Relaxed structures: ScGaO3

Biaxial strain was applied to ScGaO3 in the (11-20) plane. Positive strain is tensile. Indices refer to the conventional cell of the ordered crystal (P63/mmc). The atoms and the rest of the lattice relaxed, so that the only stress is the imposed one.

ScGaO3 (P63/mmc), unstable to distortion according to a learned potential, relaxed in r2SCAN (our DFT code):
{"group": "P6_3/mmc", "cell": {"a": 3.286, "c": 11.755}, "sites": [["Ga", "2c", "1/3", "2/3", 0.25], ["O", "2b", 0, 0, 0.25], ["O", "4f", "1/3", "2/3", 0.0841], ["Sc", "2a", 0, 0, 0]]}

ScGaO3 (P63/mmc), -2.4% biaxial strain in the (11-20) plane, relaxed in r2SCAN (our DFT code):
{"group": "Cmcm", "cell": {"a": 3.369, "b": 5.555, "c": 11.473}, "sites": [["Ga", "4c", 0, 0.329, 0.75], ["O", "4c", 0, 0.0113, 0.25], ["O", "8f", 0, 0.336, 0.5834], ["Sc", "4a", 0, 0, 0]]}

ScGaO3 (P63/mmc), -2.4% biaxial strain in the (11-20) plane, relaxed in PBEsol (our DFT code):
{"group": "Cmcm", "cell": {"a": 3.37, "b": 5.554, "c": 11.434}, "sites": [["Ga", "4c", 0, 0.3287, 0.75], ["O", "4c", 0, 0.0118, 0.25], ["O", "8f", 0, 0.336, 0.5826], ["Sc", "4a", 0, 0, 0]]}

ScGaO3 (P63/mmc), -2.4% biaxial strain in the (11-20) plane, relaxed in LDA (CP2K):
{"group": "Cmcm", "cell": {"a": 3.351, "b": 5.521, "c": 11.338}, "sites": [["Ga", "4c", 0, 0.3287, 0.75], ["O", "4c", 0, 0.0119, 0.25], ["O", "8f", 0, 0.3361, 0.5821], ["Sc", "4a", 0, 0, 0]]}

ScGaO3 (P63/mmc), -1.2% biaxial strain in the (11-20) plane, relaxed in r2SCAN (our DFT code):
{"group": "Cmcm", "cell": {"a": 3.325, "b": 5.623, "c": 11.614}, "sites": [["Ga", "4c", 0, 0.3313, 0.75], ["O", "4c", 0, 0.0053, 0.25], ["O", "8f", 0, 0.3345, 0.5837], ["Sc", "4a", 0, 0, 0]]}

ScGaO3 (P63/mmc), -1.2% biaxial strain in the (11-20) plane, relaxed in PBEsol (our DFT code):
{"group": "Cmcm", "cell": {"a": 3.326, "b": 5.623, "c": 11.575}, "sites": [["Ga", "4c", 0, 0.3312, 0.75], ["O", "4c", 0, 0.0055, 0.25], ["O", "8f", 0, 0.3345, 0.583], ["Sc", "4a", 0, 0, 0]]}

ScGaO3 (P63/mmc), -1.2% biaxial strain in the (11-20) plane, relaxed in LDA (CP2K):
{"group": "Cmcm", "cell": {"a": 3.306, "b": 5.589, "c": 11.477}, "sites": [["Ga", "4c", 0, 0.3312, 0.75], ["O", "4c", 0, 0.0056, 0.25], ["O", "8f", 0, 0.3345, 0.5825], ["Sc", "4a", 0, 0, 0]]}

ScGaO3 (P63/mmc), +1.2% biaxial strain in the (11-20) plane, relaxed in r2SCAN (our DFT code):
{"group": "Cmcm", "cell": {"a": 3.25, "b": 5.76, "c": 11.897}, "sites": [["Ga", "4c", 0, 0.3352, 0.25], ["O", "4c", 0, 0.0049, 0.25], ["O", "8f", 0, 0.3326, 0.0844], ["Sc", "4a", 0, 0, 0]]}

ScGaO3 (P63/mmc), +1.2% biaxial strain in the (11-20) plane, relaxed in PBEsol (our DFT code):
{"group": "Cmcm", "cell": {"a": 3.249, "b": 5.759, "c": 11.856}, "sites": [["Ga", "4c", 0, 0.3353, 0.25], ["O", "4c", 0, 0.005, 0.25], ["O", "8f", 0, 0.3326, 0.0837], ["Sc", "4a", 0, 0, 0]]}

ScGaO3 (P63/mmc), +1.2% biaxial strain in the (11-20) plane, relaxed in LDA (CP2K):
{"group": "Cmcm", "cell": {"a": 3.229, "b": 5.725, "c": 11.756}, "sites": [["Ga", "4c", 0, 0.3353, 0.25], ["O", "4c", 0, 0.0051, 0.25], ["O", "8f", 0, 0.3326, 0.0833], ["Sc", "4a", 0, 0, 0]]}

ScGaO3 (P63/mmc), +2.4% biaxial strain in the (11-20) plane, relaxed in r2SCAN (our DFT code):
{"group": "Cmcm", "cell": {"a": 3.218, "b": 5.828, "c": 12.038}, "sites": [["Ga", "4c", 0, 0.3371, 0.25], ["O", "4c", 0, 0.0094, 0.25], ["O", "8f", 0, 0.3323, 0.0846], ["Sc", "4a", 0, 0, 0]]}

ScGaO3 (P63/mmc), +2.4% biaxial strain in the (11-20) plane, relaxed in PBEsol (our DFT code):
{"group": "Cmcm", "cell": {"a": 3.217, "b": 5.827, "c": 11.997}, "sites": [["Ga", "4c", 0, 0.3372, 0.25], ["O", "4c", 0, 0.0096, 0.25], ["O", "8f", 0, 0.3322, 0.084], ["Sc", "4a", 0, 0, 0]]}

ScGaO3 (P63/mmc), +2.4% biaxial strain in the (11-20) plane, relaxed in LDA (CP2K):
{"group": "Cmcm", "cell": {"a": 3.196, "b": 5.793, "c": 11.896}, "sites": [["Ga", "4c", 0, 0.3371, 0.25], ["O", "4c", 0, 0.0097, 0.25], ["O", "8f", 0, 0.3321, 0.0836], ["Sc", "4a", 0, 0, 0]]}

ScGaO3 (P63/mmc), +2.4% biaxial strain in the (11-20) plane, other dimensions held, relaxed in r2SCAN (our DFT code):
{"group": "Cmcm", "cell": {"a": 3.286, "b": 5.828, "c": 12.038}, "sites": [["Ga", "4c", 0, 0.3357, 0.25], ["O", "4c", 0, 0.0052, 0.25], ["O", "8f", 0, 0.333, 0.0843], ["Sc", "4a", 0, 0, 0]]}

ScGaO3 (P63/mmc), +2.4% biaxial strain in the (11-20) plane, other dimensions held, relaxed in PBEsol (our DFT code):
{"group": "Cmcm", "cell": {"a": 3.286, "b": 5.827, "c": 11.997}, "sites": [["Ga", "4c", 0, 0.3357, 0.25], ["O", "4c", 0, 0.0053, 0.25], ["O", "8f", 0, 0.3329, 0.0836], ["Sc", "4a", 0, 0, 0]]}

ScGaO3 (P63/mmc), +2.4% biaxial strain in the (11-20) plane, other dimensions held, relaxed in LDA (CP2K):
{"group": "Cmcm", "cell": {"a": 3.266, "b": 5.793, "c": 11.896}, "sites": [["Ga", "4c", 0, 0.3356, 0.25], ["O", "4c", 0, 0.0052, 0.25], ["O", "8f", 0, 0.3328, 0.0831], ["Sc", "4a", 0, 0, 0]]}
